Relaxed structures: Sc2TiRu3Si3

In Sc2TiRu3Si3, every Ti atom was replaced by Zr, Hf or Ta. Each began in the structure of Sc2TiRu3Si3, and the atoms and the lattice relaxed within its symmetry.

Sc2TiRu3Si3 (Amm2), relaxed in AM05 (VASP):
{"group": "Amm2", "cell": {"a": 3.353, "b": 11.611, "c": 6.753}, "sites": [["Ru", "2b", 0.5, 0, 0.0481], ["Ru", "4e", 0.5, 0.1244, 0.6662], ["Sc", "4d", 0, 0.2026, 0.9991], ["Si", "2a", 0, 0, 0.7909], ["Si", "4e", 0.5, 0.162, 0.2983], ["Ti", "2a", 0, 0, 0.3893]]}

Sc2TiRu3Si3 (Amm2), relaxed in mBEEF (VASP):
{"group": "Amm2", "cell": {"a": 3.364, "b": 11.668, "c": 6.781}, "sites": [["Ru", "2b", 0.5, 0, 0.0469], ["Ru", "4e", 0.5, 0.1235, 0.6668], ["Sc", "4d", 0, 0.2024, 0.9989], ["Si", "2a", 0, 0, 0.7906], ["Si", "4e", 0.5, 0.1613, 0.2989], ["Ti", "2a", 0, 0, 0.3888]]}

Sc2TiRu3Si3 (Amm2), relaxed in LAK (VASP):
{"group": "Amm2", "cell": {"a": 3.388, "b": 11.822, "c": 6.88}, "sites": [["Ru", "2b", 0.5, 0, 0.0473], ["Ru", "4e", 0.5, 0.1242, 0.6664], ["Sc", "4d", 0, 0.2016, 0.9988], ["Si", "2a", 0, 0, 0.7899], ["Si", "4e", 0.5, 0.1615, 0.2989], ["Ti", "2a", 0, 0, 0.39]]}

Sc2TiRu3Si3 (Amm2), relaxed in HSE06 (our DFT code):
{"group": "Amm2", "cell": {"a": 3.299, "b": 11.728, "c": 6.832}, "sites": [["Ru", "2b", 0.5, 0, 0.0474], ["Ru", "4e", 0.5, 0.1247, 0.6672], ["Sc", "4d", 0, 0.2016, 0.9984], ["Si", "2a", 0, 0, 0.7907], ["Si", "4e", 0.5, 0.161, 0.2995], ["Ti", "2a", 0, 0, 0.3873]]}

Sc2ZrRu3Si3 (Amm2), relaxed in PBEsol (our DFT code):
{"group": "Amm2", "cell": {"a": 3.446, "b": 11.726, "c": 6.794}, "sites": [["Ru", "2b", 0.5, 0, 0.0445], ["Ru", "4e", 0.5, 0.1237, 0.6697], ["Sc", "4d", 0, 0.2029, 0.9996], ["Si", "2a", 0, 0, 0.7962], ["Si", "4e", 0.5, 0.1692, 0.2947], ["Zr", "2a", 0, 0, 0.3866]]}

Sc2ZrRu3Si3 (Amm2), relaxed in mBEEF (VASP):
{"group": "Amm2", "cell": {"a": 3.458, "b": 11.772, "c": 6.815}, "sites": [["Ru", "2b", 0.5, 0, 0.0432], ["Ru", "4e", 0.5, 0.1226, 0.6706], ["Sc", "4d", 0, 0.2033, 0.9988], ["Si", "2a", 0, 0, 0.7965], ["Si", "4e", 0.5, 0.1681, 0.2948], ["Zr", "2a", 0, 0, 0.3874]]}

Sc2ZrRu3Si3 (Amm2), relaxed in LAK (VASP):
{"group": "Amm2", "cell": {"a": 3.478, "b": 11.942, "c": 6.933}, "sites": [["Ru", "2b", 0.5, 0, 0.0428], ["Ru", "4e", 0.5, 0.1236, 0.6702], ["Sc", "4d", 0, 0.201, 0.9996], ["Si", "2a", 0, 0, 0.7943], ["Si", "4e", 0.5, 0.1693, 0.2959], ["Zr", "2a", 0, 0, 0.387]]}

Sc2ZrRu3Si3 (Amm2), relaxed in HSE06 (our DFT code):
{"group": "Amm2", "cell": {"a": 3.41, "b": 11.812, "c": 6.858}, "sites": [["Ru", "2b", 0.5, 0, 0.0434], ["Ru", "4e", 0.5, 0.1233, 0.6701], ["Sc", "4d", 0, 0.2019, 0.9988], ["Si", "2a", 0, 0, 0.796], ["Si", "4e", 0.5, 0.1689, 0.295], ["Zr", "2a", 0, 0, 0.3883]]}

Sc2HfRu3Si3 (Amm2), relaxed in PBEsol (our DFT code):
{"group": "Amm2", "cell": {"a": 3.437, "b": 11.703, "c": 6.778}, "sites": [["Hf", "2a", 0, 0, 0.3876], ["Ru", "2b", 0.5, 0, 0.0456], ["Ru", "4e", 0.5, 0.1235, 0.6687], ["Sc", "4d", 0, 0.2031, 0.9995], ["Si", "2a", 0, 0, 0.7961], ["Si", "4e", 0.5, 0.1684, 0.2949]]}

Sc2HfRu3Si3 (Amm2), relaxed in AM05 (VASP):
{"group": "Amm2", "cell": {"a": 3.427, "b": 11.703, "c": 6.771}, "sites": [["Hf", "2a", 0, 0, 0.3881], ["Ru", "2b", 0.5, 0, 0.046], ["Ru", "4e", 0.5, 0.1233, 0.6685], ["Sc", "4d", 0, 0.2031, 0.9993], ["Si", "2a", 0, 0, 0.7964], ["Si", "4e", 0.5, 0.1682, 0.2947]]}

Sc2HfRu3Si3 (Amm2), relaxed in mBEEF (VASP):
{"group": "Amm2", "cell": {"a": 3.44, "b": 11.746, "c": 6.791}, "sites": [["Hf", "2a", 0, 0, 0.3888], ["Ru", "2b", 0.5, 0, 0.045], ["Ru", "4e", 0.5, 0.1223, 0.6689], ["Sc", "4d", 0, 0.2037, 0.9987], ["Si", "2a", 0, 0, 0.7962], ["Si", "4e", 0.5, 0.1667, 0.295]]}

Sc2HfRu3Si3 (Amm2), relaxed in LAK (VASP):
{"group": "Amm2", "cell": {"a": 3.466, "b": 11.909, "c": 6.903}, "sites": [["Hf", "2a", 0, 0, 0.3887], ["Ru", "2b", 0.5, 0, 0.0447], ["Ru", "4e", 0.5, 0.1232, 0.6686], ["Sc", "4d", 0, 0.2016, 0.9994], ["Si", "2a", 0, 0, 0.7942], ["Si", "4e", 0.5, 0.1679, 0.2959]]}

Sc2HfRu3Si3 (Amm2), relaxed in HSE06 (our DFT code):
{"group": "Amm2", "cell": {"a": 3.408, "b": 11.789, "c": 6.836}, "sites": [["Hf", "2a", 0, 0, 0.389], ["Ru", "2b", 0.5, 0, 0.0443], ["Ru", "4e", 0.5, 0.123, 0.6693], ["Sc", "4d", 0, 0.2023, 0.9988], ["Si", "2a", 0, 0, 0.7961], ["Si", "4e", 0.5, 0.1683, 0.2949]]}

Sc2TaRu3Si3 (Amm2), relaxed in PBEsol (our DFT code):
{"group": "Amm2", "cell": {"a": 3.496, "b": 11.444, "c": 6.688}, "sites": [["Ru", "2b", 0.5, 0, 0.046], ["Ru", "4e", 0.5, 0.1228, 0.667], ["Sc", "4d", 0, 0.2033, 0.0027], ["Si", "2a", 0, 0, 0.7907], ["Si", "4e", 0.5, 0.1655, 0.2979], ["Ta", "2a", 0, 0, 0.3836]]}

Sc2TaRu3Si3 (Amm2), relaxed in mBEEF (VASP):
{"group": "Amm2", "cell": {"a": 3.491, "b": 11.477, "c": 6.709}, "sites": [["Ru", "2b", 0.5, 0, 0.0453], ["Ru", "4e", 0.5, 0.1223, 0.6675], ["Sc", "4d", 0, 0.2025, 0.0027], ["Si", "2a", 0, 0, 0.788], ["Si", "4e", 0.5, 0.1637, 0.2996], ["Ta", "2a", 0, 0, 0.3825]]}

Sc2TaRu3Si3 (Amm2), relaxed in LAK (VASP):
{"group": "Amm2", "cell": {"a": 3.528, "b": 11.629, "c": 6.815}, "sites": [["Ru", "2b", 0.5, 0, 0.046], ["Ru", "4e", 0.5, 0.1229, 0.6678], ["Sc", "4d", 0, 0.2021, 0.0018], ["Si", "2a", 0, 0, 0.7882], ["Si", "4e", 0.5, 0.1645, 0.2993], ["Ta", "2a", 0, 0, 0.3834]]}

Sc2TaRu3Si3 (Amm2), relaxed in HSE06 (our DFT code):
{"group": "Amm2", "cell": {"a": 3.479, "b": 11.496, "c": 6.735}, "sites": [["Ru", "2b", 0.5, 0, 0.0456], ["Ru", "4e", 0.5, 0.1226, 0.6681], ["Sc", "4d", 0, 0.2021, 0.0022], ["Si", "2a", 0, 0, 0.7889], ["Si", "4e", 0.5, 0.1649, 0.2996], ["Ta", "2a", 0, 0, 0.3812]]}
